Relaxed structures: SrGaP

In SrGaP, one P atom in 8 was replaced by Cl, As or Te. All runs used one cell of 24 atoms, in which the atoms and the lattice relaxed.

SrGaP (Pnma), relaxed in PBEsol:
{"group": "Pnma", "cell": {"a": 7.169, "b": 4.552, "c": 8.652}, "sites": [["Ga", "4c", 0.0094, 0.25, 0.4248], ["P", "4c", 0.162, 0.75, 0.8185], ["Sr", "4c", 0.1297, 0.75, 0.1615]]}

Cl substituting for P in SrGaP (Pnma), 1 in 8, relaxed in r2SCAN (doubtful: the result may have an error that comes from the set-up or the analysis):
24
Lattice="-7.2792 4.5348 -0.187 7.2792 4.5348 0.187 -0.2182 -4.5348 -8.9286" pbc="T T T"
Ga -3.953 1.134 -8.495
Ga 3.313 1.134 -8.222
P -6.382 1.134 -7.568
Sr -1.19 -1.064 -7.533
Sr -1.19 3.331 -7.533
P 0.974 1.134 -7.172
P 4.568 1.134 -6.062
Sr 2.521 -1.237 -5.937
Sr 2.521 3.504 -5.937
Cl -2.391 1.134 -5.625
Ga -0.286 5.668 -5.26
Ga 0.276 1.134 -4.836
Ga 0.022 -1.217 -3.764
Ga 0.022 3.484 -3.764
Sr -2.815 5.668 -3.201
P -4.899 3.319 -3.08
Sr -2.726 1.134 -2.858
P 2.38 3.483 -2.893
P -1.227 3.459 -1.648
Sr 0.926 1.134 -1.462
P 6.053 3.343 -1.461
Sr 0.917 5.668 -1.345
Ga -3.667 3.493 -0.838
Ga 3.613 3.309 -0.651

Cl substituting for P in SrGaP (Pnma), 1 in 8, relaxed in PBEsol (doubtful: the result may have an error that comes from the set-up or the analysis):
24
Lattice="-7.1831 4.4775 -0.1664 7.1831 4.4775 0.1664 -0.1919 -4.4775 -8.858" pbc="T T T"
Ga -3.868 1.119 -8.399
Ga 3.308 1.119 -8.176
Sr -1.16 -1.049 -7.472
P -6.28 1.119 -7.505
Sr -1.16 3.288 -7.472
P 0.989 1.119 -7.121
P 4.519 1.119 -6.008
Sr 2.494 -1.219 -5.89
Sr 2.494 3.458 -5.89
Cl -2.337 1.119 -5.61
Ga -0.274 5.597 -5.223
Ga 0.298 1.119 -4.782
Ga 0.018 -1.221 -3.734
Ga 0.018 3.46 -3.734
Sr -2.766 5.597 -3.156
P -4.821 3.271 -3.049
Sr -2.66 1.119 -2.855
P 2.362 3.445 -2.882
P -1.209 3.418 -1.621
Sr 0.916 1.119 -1.46
P 5.974 3.298 -1.454
Sr 0.919 5.597 -1.324
Ga -3.63 3.437 -0.822
Ga 3.554 3.279 -0.656

As substituting for P in SrGaP (Pnma), 1 in 8, relaxed in r2SCAN:
24
Lattice="-7.303 4.6173 -0.0179 7.303 4.6173 0.0179 -0.0217 -4.6173 -8.7397" pbc="T T T"
Ga -3.789 1.154 -8.128
Ga 3.55 1.154 -8.068
Sr -0.947 -1.171 -7.345
Sr -0.947 3.479 -7.345
P -6.136 1.154 -7.167
P 1.175 1.154 -7.146
P 4.821 1.154 -5.962
As -2.485 1.154 -5.945
Sr 2.682 -1.141 -5.768
Sr 2.682 3.449 -5.768
Ga -0.032 1.154 -5.011
Ga -0.095 5.772 -5.04
Ga 0.082 -1.159 -3.701
Ga 0.082 3.468 -3.701
Sr -2.724 5.772 -2.971
Sr -2.726 1.154 -2.917
P -4.843 3.458 -2.776
P 2.46 3.468 -2.758
P -1.191 3.471 -1.605
P 6.112 3.455 -1.587
Sr 0.931 1.154 -1.427
Sr 0.931 5.772 -1.409
Ga -3.577 3.464 -0.673
Ga 3.726 3.462 -0.655

As substituting for P in SrGaP (Pnma), 1 in 8, relaxed in PBEsol:
24
Lattice="-7.2046 4.5598 -0.0162 7.2046 4.5598 0.0162 -0.0195 -4.5598 -8.6735" pbc="T T T"
Ga -3.722 1.14 -8.071
Ga 3.515 1.14 -8.013
Sr -0.939 -1.157 -7.29
Sr -0.939 3.437 -7.29
P -6.054 1.14 -7.121
P 1.155 1.14 -7.103
As -2.454 1.14 -5.886
P 4.754 1.14 -5.907
Sr 2.638 -1.124 -5.727
Sr 2.638 3.404 -5.727
Ga -0.015 1.14 -4.965
Ga -0.083 5.7 -4.997
Ga 0.069 -1.145 -3.68
Ga 0.069 3.425 -3.68
Sr -2.681 1.14 -2.89
Sr -2.68 5.7 -2.947
P -4.775 3.414 -2.766
P 2.43 3.425 -2.75
P -1.172 3.428 -1.582
P 6.033 3.411 -1.566
Sr 0.927 1.14 -1.416
Sr 0.926 5.7 -1.399
Ga -3.54 3.42 -0.662
Ga 3.665 3.42 -0.646

Te substituting for P in SrGaP (Pnma), 1 in 8, relaxed in r2SCAN:
24
Lattice="-7.3853 4.7288 -0.0572 7.3853 4.7288 0.0572 -0.0691 -4.7288 -8.6692" pbc="T T T"
Ga -4.042 1.182 -8.262
Ga 3.55 1.182 -8.016
Sr -0.935 -1.292 -7.304
Sr -0.935 3.656 -7.304
P -6.252 1.182 -7.151
P 1.145 1.182 -7.082
Te -2.508 1.182 -5.912
P 4.83 1.182 -5.89
Sr 2.641 -1.115 -5.742
Sr 2.641 3.48 -5.742
Ga -0.136 5.911 -4.953
Ga 0.183 1.182 -4.822
Ga 0.074 -1.218 -3.694
Ga 0.074 3.583 -3.694
Sr -2.793 5.911 -2.931
P -4.905 3.527 -2.778
Sr -2.801 1.182 -2.731
P 2.481 3.566 -2.72
P -1.217 3.566 -1.601
Sr 0.893 1.182 -1.51
P 6.168 3.527 -1.544
Sr 0.907 5.911 -1.42
Ga -3.639 3.542 -0.643
Ga 3.747 3.551 -0.586

Te substituting for P in SrGaP (Pnma), 1 in 8, relaxed in PBEsol:
24
Lattice="-7.2578 4.6685 -0.0486 7.2578 4.6685 0.0486 -0.0581 -4.6685 -8.6286" pbc="T T T"
Ga -3.931 1.167 -8.21
Ga 3.499 1.167 -7.979
Sr -0.924 -1.274 -7.276
Sr -0.924 3.609 -7.276
P -6.138 1.167 -7.111
P 1.124 1.167 -7.06
Te -2.444 1.167 -5.869
P 4.75 1.167 -5.856
Sr 2.592 -1.106 -5.716
Sr 2.592 3.44 -5.716
Ga -0.126 5.836 -4.93
Ga 0.228 1.167 -4.776
Ga 0.055 -1.207 -3.686
Ga 0.055 3.541 -3.686
Sr -2.739 5.836 -2.923
P -4.821 3.481 -2.774
Sr -2.733 1.167 -2.727
P 2.437 3.521 -2.725
P -1.196 3.525 -1.584
Sr 0.896 1.167 -1.487
P 6.062 3.478 -1.535
Sr 0.902 5.836 -1.411
Ga -3.586 3.491 -0.641
Ga 3.672 3.512 -0.592
